Relaxed structures: Cu2ZnPbS4

One point defect at a time was put into Cu2ZnPbS4: Cu vacancy (site 1 of 2); Zn vacancy. The perfect cell has 32 atoms. Its lattice was held, and the atoms relaxed.

Cu2ZnPbS4 (I-4), relaxed in PBEsol (GPAW):
{"group": "I-4", "cell": {"a": 5.449, "c": 10.906}, "sites": [["Cu", "2a", 0, 0, 0], ["Cu", "2d", 0, 0.5, 0.75], ["Pb", "2b", 0, 0, 0.5], ["S", "8g", 0.22, 0.7713, 0.8652], ["Zn", "2c", 0, 0.5, 0.25]]}

A neutral Cu vacancy (site 1 of 2) in Cu2ZnPbS4 (I-4), 32-atom cell, relaxed in PBEsol (GPAW):
{"group": "I-4", "cell": {"a": 7.706, "c": 21.812}, "sites": [["Cu", "2a", 0, 0, 0], ["Cu", "2c", 0, 0.5, 0.25], ["Cu", "2d", 0, 0.5, 0.75], ["Cu", "8g", 0.2453, 0.7492, 0.6237], ["Pb", "4e", 0, 0, 0.2508], ["Pb", "4f", 0, 0.5, 0.5037], ["S", "8g", 0.0038, 0.7789, 0.5657], ["S", "8g", 0.0043, 0.2753, 0.3178], ["S", "8g", 0.0051, 0.2734, 0.8171], ["S", "8g", 0.0051, 0.7714, 0.0665], ["Zn", "8g", 0.2458, 0.2509, 0.6231]]}

A neutral Zn vacancy in Cu2ZnPbS4 (I-4), 32-atom cell, relaxed in PBEsol (GPAW):
{"group": "I-4", "cell": {"a": 7.706, "c": 21.812}, "sites": [["Cu", "4e", 0, 0, 0.2465], ["Cu", "4f", 0, 0.5, 0.5006], ["Cu", "8g", 0.2454, 0.2462, 0.8741], ["Pb", "8g", 0.2374, 0.7497, 0.8714], ["S", "8g", 0.0214, 0.7446, 0.058], ["S", "8g", 0.0222, 0.2443, 0.3083], ["S", "8g", 0.0234, 0.7459, 0.5589], ["S", "8g", 0.0303, 0.2509, 0.805], ["Zn", "2a", 0, 0, 0], ["Zn", "2b", 0, 0, 0.5], ["Zn", "2c", 0, 0.5, 0.25]]}
